Relaxed structures: CaHfIrZn

Films of CaHfIrZn with (110) faces were cut to different thicknesses. Each has the bulk's composition, and bare surfaces. The in-plane lattice was held at the bulk's, and all atoms relaxed.

The (110) surface of CaHfIrZn (F-43m), 4.7 Å film, relaxed in PBEsol (VASP):
8
Lattice="6.6409 0 0 0 4.6958 0 0 0 15.348" pbc="T T F"
Ca 1.557 0 5.887
Zn 3.656 2.348 6.659
Hf 5.066 0 6.801
Ir 6.323 2.348 7.026
Ir 3.003 0 8.322
Hf 1.745 2.348 8.547
Zn 0.336 0 8.689
Ca 4.878 2.348 9.461

The (110) surface of CaHfIrZn (F-43m), 7.0 Å film, relaxed in PBEsol (VASP):
12
Lattice="6.6409 0 0 0 4.6958 0 0 0 17.6961" pbc="T T F"
Zn 4.154 2.348 5.44
Ca 1.569 0 6.069
Ir 6.32 2.348 6.827
Hf 4.924 0 6.884
Zn 0.205 0 8.848
Ir 2.974 0 8.848
Hf 1.485 2.348 8.848
Ca 4.569 2.348 8.848
Hf 4.924 0 10.812
Ir 6.32 2.348 10.869
Ca 1.569 0 11.627
Zn 4.154 2.348 12.256

The (110) surface of CaHfIrZn (F-43m), 9.4 Å film, relaxed in PBEsol (VASP):
16
Lattice="6.6409 0 0 0 4.6958 0 0 0 20.0441" pbc="T T F"
Ca 1.552 0 5.621
Hf 5.001 0 6.435
Zn 3.617 2.348 6.427
Ir 6.359 2.348 6.67
Ir 3.037 0 8.152
Zn 0.284 0 8.25
Hf 1.727 2.348 8.379
Ca 4.987 2.348 9.123
Ca 1.667 0 10.921
Hf 5.047 0 11.665
Zn 3.605 2.348 11.794
Ir 6.357 2.348 11.892
Ir 3.039 0 13.374
Zn 0.297 0 13.617
Hf 1.68 2.348 13.609
Ca 4.873 2.348 14.423
